Relaxed structures: HfWO5

Biaxial strain was applied to HfWO5 in the (100) plane. Positive strain is tensile. Indices refer to the conventional cell of the ordered crystal (Pm). The atoms and the rest of the lattice relaxed, so that the only stress is the imposed one.

HfWO5 (Pm), +4.5% biaxial strain in the (100) plane, relaxed in PBEsol (Quantum ESPRESSO):
{"group": "Pm", "cell": {"a": 3.837, "b": 3.962, "c": 6.848, "beta": 104.49}, "sites": [["Hf", "1a", 0.6573, 0, 0.7923], ["O", "1a", 0.2108, 0, 0.9035], ["O", "1a", 0.4691, 0, 0.4767], ["O", "1a", 0.8216, 0, 0.1587], ["O", "1b", 0.3375, 0.5, 0.1996], ["O", "1b", 0.6672, 0.5, 0.7621], ["W", "1a", 0.3365, 0, 0.2072]]}

HfWO5 (Pm), +4.5% biaxial strain in the (100) plane, other dimensions held, relaxed in PBEsol (Quantum ESPRESSO):
{"group": "Pm", "cell": {"a": 3.883, "b": 3.962, "c": 6.839, "beta": 99.04}, "sites": [["Hf", "1a", 0.6859, 0, 0.7877], ["O", "1a", 0.238, 0, 0.9089], ["O", "1a", 0.4307, 0, 0.4761], ["O", "1a", 0.8077, 0, 0.1614], ["O", "1b", 0.3094, 0.5, 0.2027], ["O", "1b", 0.7278, 0.5, 0.7523], ["W", "1a", 0.3003, 0, 0.211]]}
